Relaxed structures: Sr3ZnN

One point defect at a time was put into Sr3ZnN: N vacancy; Zn vacancy. The perfect cell has 35 atoms. Its lattice was held, and the atoms relaxed.

Sr3ZnN (Pm-3m), relaxed in PBEsol:
{"group": "Pm-3m", "cell": {"a": 5.178}, "sites": [["N", "1b", 0.5, 0.5, 0.5], ["Sr", "3c", 0, 0.5, 0.5], ["Zn", "1a", 0, 0, 0]]}

Sr3ZnN (Pm-3m), relaxed in r2SCAN+SOC:
{"group": "Pm-3m", "cell": {"a": 5.234}, "sites": [["N", "1b", 0.5, 0.5, 0.5], ["Sr", "3c", 0, 0.5, 0.5], ["Zn", "1a", 0, 0, 0]]}

A neutral N vacancy in Sr3ZnN (Pm-3m), 35-atom cell, relaxed in r2SCAN:
{"group": "R-3", "cell": {"a": 19.585, "c": 9.066}, "sites": [["N", "18f", 0.0465, 0.2377, 0.1671], ["Sr", "9e", 0, 0.5, 0], ["Sr", "18f", 0.0217, 0.6198, 0.3333], ["Sr", "18f", 0.0243, 0.1274, 0.3201], ["Sr", "18f", 0.074, 0.8567, 0.9986], ["Zn", "3a", 0, 0, 0], ["Zn", "18f", 0.0463, 0.2331, 0.6633]]}

A neutral N vacancy in Sr3ZnN (Pm-3m), 35-atom cell, relaxed in PBEsol:
{"group": "R-3", "cell": {"a": 19.372, "c": 8.968}, "sites": [["N", "18f", 0.0464, 0.2373, 0.168], ["Sr", "9e", 0, 0.5, 0], ["Sr", "18f", 0.022, 0.6197, 0.3329], ["Sr", "18f", 0.0244, 0.1269, 0.3212], ["Sr", "18f", 0.0738, 0.8568, 0.9985], ["Zn", "3a", 0, 0, 0], ["Zn", "18f", 0.0463, 0.2331, 0.6636]]}

A neutral Zn vacancy in Sr3ZnN (Pm-3m), 35-atom cell, relaxed in r2SCAN:
{"group": "R-3", "cell": {"a": 19.585, "c": 9.066}, "sites": [["N", "3b", 0, 0, 0.5], ["N", "18f", 0.0472, 0.2367, 0.1662], ["Sr", "9e", 0, 0.5, 0], ["Sr", "18f", 0.0237, 0.6195, 0.3328], ["Sr", "18f", 0.0239, 0.1211, 0.338], ["Sr", "18f", 0.0728, 0.8547, 0], ["Zn", "18f", 0.0472, 0.2386, 0.6665]]}

A neutral Zn vacancy in Sr3ZnN (Pm-3m), 35-atom cell, relaxed in PBEsol:
{"group": "R-3", "cell": {"a": 19.372, "c": 8.968}, "sites": [["N", "3b", 0, 0, 0.5], ["N", "18f", 0.0473, 0.2369, 0.1662], ["Sr", "9e", 0, 0.5, 0], ["Sr", "18f", 0.0237, 0.6195, 0.3326], ["Sr", "18f", 0.024, 0.1212, 0.3381], ["Sr", "18f", 0.0729, 0.8548, 0.9997], ["Zn", "18f", 0.0472, 0.2382, 0.667]]}

A neutral Zn vacancy in Sr3ZnN (Pm-3m), 35-atom cell, relaxed in r2SCAN+SOC:
{"group": "R-3", "cell": {"a": 19.584, "c": 9.065}, "sites": [["N", "3b", 0, 0, 0.5], ["N", "18f", 0.0472, 0.2367, 0.1662], ["Sr", "9e", 0, 0.5, 0], ["Sr", "18f", 0.0237, 0.6195, 0.3328], ["Sr", "18f", 0.0239, 0.1211, 0.338], ["Sr", "18f", 0.0728, 0.8547, 0], ["Zn", "18f", 0.0472, 0.2386, 0.6665]]}
